Ni9Zn3O16 (C2)

The starting structure is that of Mn9Zn3O16 (P-4m2), with Mn replaced by Ni.

VASP relaxed the atoms and the lattice in PBE+U, with PBE PAW potentials (O, Ni_pv, Zn), a 520 eV cutoff, Gaussian smearing of 0.05 eV, U = 6.2 eV on Ni d and 4×4×3 k-points along the computed cell's own vectors. r2SCAN was run once at that geometry, with no U, from the same starting spins. The spins are collinear and spin–orbit coupling is left out, so no moment has an orbital part. An atom's moment is the part within a sphere round it, so the atoms' moments needn't add up to the cell's. In a test, such moments on V to Ni lay typically 0.2 to 0.4 μB from measured ordered moments. In a test, a search of spin orders like the one below ended with antiparallel spins for three in four known antiferromagnets, and with parallel ones for seven in eight ferromagnets.

Computing times, on virtual CPUs of a shared Intel Xeon server
Method | k-points | Work | Runs | Total CPU time
PBE+U (VASP) | 4×4×3 | 1 cell of 28 atoms, relaxed | 14 | 17 h
r2SCAN (VASP) | 4×4×3 | 1 cell of 28 atoms, fixed geometry | 1 | 86 min
A total includes any relaxation, mostly from another method's geometry, and further runs for band edges, spin states, other properties or references, whose cells and meshes can differ.

The PBE+U formation energy is against the pure elements, each relaxed by the same method but with no U on Ni. It includes the fitted corrections of Wang et al. (2021) that the Materials Project uses: −0.687 eV for each O and −2.541 eV for each Ni. In a test on known compounds, such values lay typically 0.05 eV per atom from measured enthalpies, and over 0.18 in one case of ten. It doesn't show whether the crystal is stable against other compounds.

Net spin moment of the 28-atom cell: PBE+U gives 2.00 μB, r2SCAN gives 1.91 μB
Formation energy: PBE+U gives −1.184 eV/atom
Volume: PBE+U gives 10.19 Å³ per atom

In PBE+U the state given has antiparallel spins that don't cancel, and a gap at the computed k-points. Its spins started with sizes of 1 μB on Ni. The crystal was first relaxed from a start with parallel spins, and two other patterns of signs were then tried at that geometry. The lower lay 6 meV per atom of Ni below the first state, so it was relaxed in its turn and is the one given. The first had parallel spins, with a net moment of 10.00 μB for this cell. So small a difference leaves the true order open. The relaxation kept the symmetry of the atoms and their starting spins. Any distortions of under 0.02 Å were then averaged out. The crystal started in the space group P-4m2 and ended in C2. That change may belong to this one state at 0 K, and need not be seen in a sample.

The crystal is monoclinic (C2). Its 28-atom cell in fractional coordinates:
a, b, c = 5.652, 5.652, 8.934 Å; α, β, γ = 89.69°, 90.31°, 90.69°
O 0.9991 0.2282 0.1118
O 0.5033 0.7255 0.6131
O 0.7756 0.4892 0.8602
O 0.2726 0.0011 0.363
O 0.231 0.5005 0.8647
O 0.7251 0.0036 0.3621
O 0.9926 0.7747 0.1131
O 0.4993 0.2731 0.6122
O 0.0011 0.2726 0.637
O 0.4892 0.7756 0.1398
O 0.2282 0.9991 0.8882
O 0.7255 0.5033 0.3869
O 0.7747 0.9926 0.8869
O 0.2731 0.4993 0.3878
O 0.0036 0.7251 0.6379
O 0.5005 0.231 0.1353
Ni 0.003 0.2463 0.8742
Ni 0.4987 0.7519 0.3753
Ni 0.7519 0.4987 0.6247
Ni 0.2463 0.003 0.1258
Ni 0.7457 0.0018 0.1245
Ni 0.2519 0.4993 0.6254
Ni 0.0018 0.7457 0.8755
Ni 0.4993 0.2519 0.3746
Ni 0.5075 0.5075 0
Zn 0.9998 0.9998 0.5
Zn 0.5 0.9995 0.7498
Zn 0.9995 0.5 0.2502

Spin moments in μB, in the same order of atoms:
PBE+U: 0.05 0.05 0.05 0.05 0.00 −0.05 −0.03 −0.05 0.05 0.05 0.05 0.05 −0.03 −0.05 −0.05 0.00 1.16 1.15 1.15 1.16 −1.17 −1.14 −1.17 −1.14 1.79 0.00 0.00 0.00
r2SCAN: 0.07 0.08 0.11 0.08 0.03 −0.07 −0.06 −0.09 0.08 0.11 0.07 0.08 −0.06 −0.09 −0.07 0.03 0.91 0.88 0.88 0.91 −0.96 −0.88 −0.96 −0.88 1.61 0.00 0.00 0.00